Crystal record: Sc8As4S3 (C2/m)

The starting structure is a calculated one from the Alexandria database (agm005700938).

How was it computed?
The geometry is from r2SCAN (our DFT code, 500 eV cutoff) under symmetry constraints. Single-point runs followed with the hybrid HSE06 (our DFT code). Values from PBEsol (our DFT code) and the machine-learned potential MACE-MPA-0 follow a separate relaxation.

Computing times, on virtual CPUs of a shared AMD EPYC server
Method | k-points | One run
r2SCAN (our DFT code) | 5×5×6 | 73 s on 2 CPUs
r2SCAN (VASP) | 5×5×6 | not given
PBEsol (our DFT code) | 5×5×6 | 82 s on 1 CPU
r2SCAN-L (VASP) | 5×5×6 | not given
rSCAN (VASP) | 5×5×6 | not given
HSE06 (our DFT code) | 5×5×6 | 76 s on 8 CPUs
MACE-MPA-0 | n/a | under 1 s on 1 CPU
One run is the wall time to compute the 15-atom cell from scratch, at fixed geometry with those k-points, plus any analysis of its bands, orbitals and charges, which differs between methods.

The formation energy's elemental references include the S8 molecule. HSE06 tends to make a metal's bands too wide and its moments too large, so a GGA is often nearer to measurement. The density of states is a broadened average over interpolated bands, and can be 20% or more from the value at the Fermi level itself.

Where are the atoms?
{"space_group": "C2/m (No. 12)", "abc_angstrom": [10.641, 10.652, 7.509], "angles": [90, 134.74, 90], "sites": [["S", "2c", 0, 0, 0.5], ["S", "4f", 0.25, 0.25, 0.5], ["Sc", "4g", 0, 0.2492, 0], ["Sc", "4h", 0, 0.25, 0.5], ["Sc", "4i", 0.2462, 0, 0.4956], ["Sc", "4i", 0.7518, 0, 0.0036], ["As", "2a", 0, 0, 0], ["As", "2d", 0, 0.5, 0.5], ["As", "4e", 0.25, 0.25, 0]]}

What does the calculation predict?
Formation energy (eV/atom): r2SCAN gives −1.719, PBEsol gives −1.563, MACE-MPA-0 gives −1.478
Bulk modulus (GPa): PBEsol gives 90, MACE-MPA-0 gives 79
Density of states within 0.4 eV of E_F (states/eV per atom): r2SCAN gives 0.42, PBEsol gives 0.42, HSE06 gives 0.35
Shear modulus (GPa): PBEsol gives 58, MACE-MPA-0 gives 53

What is known of its stability?
At 0 K, PBEsol finds no imaginary vibration at the zone centre.